Computed properties of Pd5PtPb14 (I4mm)

This crystal was modelled from Pt3In7 (Im-3m) by replacing In by Pb, then replacing 83.3% of the Pt by Pd in an ordered pattern.

We optimised the atoms and lattice with plane-wave r2SCAN in VASP, keeping the symmetry. For comparison we relaxed it with PBEsol (VASP) and the machine-learned potential PET-OMAD-S.

Computing times, on virtual CPUs of a shared Intel Xeon server
Method | k-points | One run
r2SCAN (VASP) | 5×5×5 | 3.3 min on 16 CPUs
PBEsol (VASP) | 5×5×5 | 3.1 min on 8 CPUs
PET-OMAD-S | n/a | under 1 s on 1 CPU
One run is the wall time to compute the 20-atom cell from scratch, at fixed geometry with those k-points, plus any analysis of its bands, orbitals and charges, which differs between methods.

The density of states is a broadened average over interpolated bands, and can be 20% or more from the value at the Fermi level itself.

Tetragonal, I4mm (No. 107), with a = 10.011 Å, c = 10.126 Å
Pb 8d (0, 0.2439, 0.4993), 4b (0, 1/2, 0.2505), 8c (0.1647, 0.1647, 0.1612), 8c (0.3367, 0.3367, 0.3399)
Pd 8d (0, 0.3448, 0.0002), 2a (0, 0, 0.6677)
Pt 2a (0, 0, 0.3288)

Method | Volume per atom (Å³) | Bulk modulus (GPa) | Density of states within 0.4 eV of E_F (states/eV per atom)
r2SCAN | 25.37 | n/a | 0.48
PBEsol | 24.57 | n/a | 0.50
PET-OMAD-S | 24.65 | 66 | n/a

It has no band gap in r2SCAN, and the states at the Fermi level are mainly Pb p and Pd d. The force field EAM disagrees on the volume per atom, giving 27.39 Å³.

At 0 K, PET-OMAD-S finds no imaginary vibration at the zone centre.